Computed properties of RuNi2Cu2 (I4/mmm)

This crystal was modelled from CoNi2Cu2 (I4/mmm; itself made from Cu by substitution) by replacing Co by Ru.

Quantum ESPRESSO relaxed the cell in PBEsol, with GBRV 1.5 ultrasoft PBEsol pseudopotentials, cutoffs of 45 Ry for the orbitals and 360 Ry for the density, and Gaussian smearing of 0.1 eV. A copy was also relaxed with the machine-learned potential PET-OMat-S.

Computing times, on virtual CPUs of a shared server
Method | k-points | One run
PBEsol (Quantum ESPRESSO) | 14×14×14 | 4.3 min on 16 CPUs
PET-OMat-S | n/a | under 1 s on 1 CPU
One run is the wall time to compute the 5-atom cell from scratch, at fixed geometry with those k-points, plus any analysis of its bands, orbitals and charges, which differs between methods.

The density of states is a broadened average over interpolated bands, and can be 20% or more from the value at the Fermi level itself. The spins were started parallel, and another order may lie lower.

The crystal is tetragonal (I4/mmm). Its primitive cell in extended XYZ format, in Å:
5
Lattice="0 -2.5034 0 -2.5034 0 0 1.2517 -1.2517 -9.1224" pbc="T T T"
Ru 0 0 0
Ni 0 -2.503 -3.743
Ni -1.252 -1.252 -5.379
Cu 0 -2.503 -7.158
Cu -1.252 -1.252 -1.965

At 0 K, PET-OMat-S finds no imaginary vibration in a supercell of 80 atoms. In PBEsol it is unstable against its elements.

Formation energy (eV/atom): PBEsol gives 0.178, PET-OMat-S gives 0.180
Spin moment per atom (μB): PBEsol gives 0.23
Volume per atom (Å³): PBEsol gives 11.43, PET-OMat-S gives 11.90
Bulk modulus (GPa): PET-OMat-S gives 188
Density of states at E_F (states/eV per atom): PBEsol gives 1.31

It has no band gap in PBEsol, and the states at the Fermi level are mainly Ni d and Ru d.